Relaxed structures: WO3

The amount of N in WO3 was varied, by putting it in place of one O atom (site 2 of 3) in cells of 32 and 16 atoms. In each cell the atoms and the lattice relaxed.

WO3 (P21/c), relaxed in SCAN (VASP):
{"group": "P2_1/c", "cell": {"a": 5.281, "b": 5.167, "c": 7.695, "beta": 91.59}, "sites": [["O", "4e", 0.0426, 0.5401, 0.2854], ["O", "4e", 0.2485, 0.1781, 0.4932], ["O", "4e", 0.4655, 0.536, 0.714], ["W", "4e", 0.2461, 0.2372, 0.2148]]}

N substituting for O (site 2 of 3) in WO3 (P21/c), 4.17% N, spin-polarized, relaxed in PBEsol (GPAW):
32
Lattice="7.5766 -0.0284 -0.0234 -0.0075 -7.5755 0.0732 -3.7972 3.723 -7.786" pbc="T T T"
O 1.935 0.014 -7.746
O -1.757 -3.795 -7.644
W 1.965 -3.732 -6.023
W -1.81 -0.19 -6.032
O 3.772 -3.853 -5.919
O 1.852 -1.926 -5.906
O -0.006 -0.067 -5.917
O -1.926 1.818 -5.884
O 3.779 -0.062 -5.789
O -1.931 -1.971 -5.747
O 1.86 1.864 -5.74
W -1.816 -3.972 -5.551
O -0.012 -3.852 -5.623
W 1.984 0.061 -5.599
O -1.867 0.031 -3.953
O 1.965 -3.739 -3.866
O 1.867 -0.115 -3.852
O 5.546 -3.93 -3.815
W 5.717 -0.114 -2.205
W 1.753 -3.9 -2.122
O 1.767 -5.709 -1.967
O -0.05 -3.716 -2.014
O 5.663 -1.922 -2.037
O 3.787 0.13 -2.042
N 0.011 0.001 -1.877
O 5.763 -5.715 -1.82
O 3.747 -3.851 -1.818
O 1.903 -1.911 -1.813
W 5.561 -3.908 -1.704
W 1.976 -0.105 -1.692
O 1.809 -3.877 -0.015
O 5.543 -0.081 -0.045

N substituting for O (site 2 of 3) in WO3 (P21/c), 8.33% N, spin-polarized, relaxed in PBEsol (GPAW) (doubtful):
16
Lattice="-3.8008 -3.7787 0.0533 -3.7798 3.7935 -0.0257 -0.0087 -0.0734 -7.7904" pbc="T T T"
O -5.731 0.022 -7.71
W -1.99 -0.152 -6.063
O -5.699 -1.932 -5.857
O -3.8 -0.048 -5.886
O -5.644 1.854 -5.79
O -3.81 -3.789 -5.731
W -5.783 -0.138 -5.592
O -1.929 0.054 -3.952
O -5.646 -0.091 -3.833
W -1.878 -0.081 -2.186
O -1.996 -1.888 -2.012
N -3.765 3.753 -2.02
O -3.781 0.201 -1.895
O -5.576 -1.879 -1.812
W -5.626 -0.068 -1.676
O -1.861 -0.065 -0.033
